Relaxed structures: Au4Li3

In Au4Li3, a fraction x of the Li atoms was replaced by Pd. Every composition used one cell of 7 atoms with 3 of these sites, and the atoms and the lattice relaxed.

Au4Li2Pd (Immm), relaxed in PBEsol:
{"group": "Immm", "cell": {"a": 2.78, "b": 3.967, "c": 19.733}, "sites": [["Au", "4i", 0, 0, 0.2886], ["Au", "4i", 0, 0, 0.4282], ["Li", "4i", 0, 0, 0.1414], ["Pd", "2a", 0, 0, 0]]}

Au4Li2Pd (Immm), relaxed in HSE06:
{"group": "Immm", "cell": {"a": 2.81, "b": 4.013, "c": 19.942}, "sites": [["Au", "4i", 0, 0, 0.2886], ["Au", "4i", 0, 0, 0.4281], ["Li", "4i", 0, 0, 0.1413], ["Pd", "2a", 0, 0, 0]]}

Au4LiPd2 (Immm), relaxed in PBEsol:
{"group": "Immm", "cell": {"a": 2.794, "b": 3.971, "c": 19.8}, "sites": [["Au", "4i", 0, 0, 0.2876], ["Au", "4i", 0, 0, 0.4308], ["Li", "2a", 0, 0, 0], ["Pd", "4i", 0, 0, 0.1407]]}

Au4LiPd2 (Immm), relaxed in HSE06:
{"group": "Immm", "cell": {"a": 2.815, "b": 4.026, "c": 20.001}, "sites": [["Au", "4i", 0, 0, 0.2876], ["Au", "4i", 0, 0, 0.4307], ["Li", "2a", 0, 0, 0], ["Pd", "4i", 0, 0, 0.1405]]}

Au4Pd3 (Immm), relaxed in r2SCAN:
{"group": "Immm", "cell": {"a": 2.873, "b": 3.958, "c": 20.128}, "sites": [["Au", "4i", 0, 0, 0.2871], ["Au", "4i", 0, 0, 0.4291], ["Pd", "2a", 0, 0, 0], ["Pd", "4i", 0, 0, 0.1424]]}

Au4Pd3 (Immm), relaxed in HSE06:
{"group": "Immm", "cell": {"a": 2.871, "b": 3.954, "c": 20.202}, "sites": [["Au", "4i", 0, 0, 0.2871], ["Au", "4i", 0, 0, 0.4291], ["Pd", "2a", 0, 0, 0], ["Pd", "4i", 0, 0, 0.1428]]}
